AuCrF4 (P21/m)

The starting structure is that of TlBiF4 (P21/m), with Bi replaced by Cr, and Tl replaced by Au.

VASP relaxed the atoms and the lattice in PBE+U, with PBE PAW potentials (F, Cr_pv, Au), a 520 eV cutoff, Gaussian smearing of 0.05 eV, U = 3.7 eV on Cr d and 4×8×3 k-points along the computed cell's own vectors. r2SCAN was run once at that geometry, with no U, from the same starting spins. Its potential for Cr has the 3p shell in the core. The spins are collinear and spin–orbit coupling is left out, so no moment has an orbital part. An atom's moment is the part within a sphere round it, so the atoms' moments needn't add up to the cell's. In a test, such moments on V to Ni lay typically 0.2 to 0.4 μB from measured ordered moments. In a test, a search of spin orders like the one below ended with antiparallel spins for three in four known antiferromagnets, and with parallel ones for seven in eight ferromagnets.

Computing times, on virtual CPUs of a shared server
Method | k-points | Work | Runs | Total CPU time
PBE+U (VASP) | 4×8×3 | 1 cell of 12 atoms, relaxed | 8 | 5.3 h
r2SCAN (VASP) | 4×8×3 | 1 cell of 12 atoms, fixed geometry | 1 | 1.9 h
A total includes any relaxation, mostly from another method's geometry, and further runs for band edges, spin states, other properties or references, whose cells and meshes can differ.

A machine-learned potential finds that the relaxed structure, once disturbed, distorts and gains about 88 meV per atom or more. The atoms moved far, or the cell changed much in shape, as it relaxed. So its bonds may not be those of the starting structure. The PBE+U formation energy is against the pure elements, each relaxed by the same method but with no U on Cr. It includes the fitted corrections of Wang et al. (2021) that the Materials Project uses: −0.462 eV for each F and −1.999 eV for each Cr. In a test on known compounds, such values lay typically 0.05 eV per atom from measured enthalpies, and over 0.18 in one case of ten. It doesn't show whether the crystal is stable against other compounds.

Property | Method and value
Net spin moment of the 12-atom cell | PBE+U gives 6.00 μB, r2SCAN gives 6.00 μB
Formation energy | PBE+U gives −2.074 eV/atom
Volume | PBE+U gives 15.84 Å³ per atom

In PBE+U the state given has parallel spins, and a gap at the computed k-points. Its spins started with sizes of 4 μB on Cr. The crystal was first relaxed from a start with parallel spins, and two other patterns of signs were then tried at that geometry. The first state is the one given. The nearest other had antiparallel spins that cancel, and lay within 1 meV per atom of Cr of it, above or below. So small a difference leaves the true order open. The relaxation kept the symmetry of the atoms and their starting spins. Any distortions of under 0.02 Å were then averaged out.

The crystal is monoclinic, P21/m (No. 11), with a = 6.837 Å, b = 2.920 Å, c = 10.009 Å, β = 107.9°. These and the sites are of the conventional cell, and the computed one has 12 atoms.

Element | Site | Position | Spin moment in PBE+U (μB) | Spin moment in r2SCAN (μB)
F | 2e | 0.2761, 3/4, 0.2774 | −0.03 | −0.02
F | 2e | 0.8969, 1/4, 0.1081 | 0.00 | 0.00
F | 2e | 0.0087, 1/4, 0.6272 | −0.02 | −0.02
F | 2e | 0.6635, 1/4, 0.4734 | −0.02 | −0.02
Cr | 2e | 0.2008, 1/4, 0.3899 | 3.00 | 2.96
Au | 2e | 0.6580, 3/4, 0.0426 | 0.00 | 0.00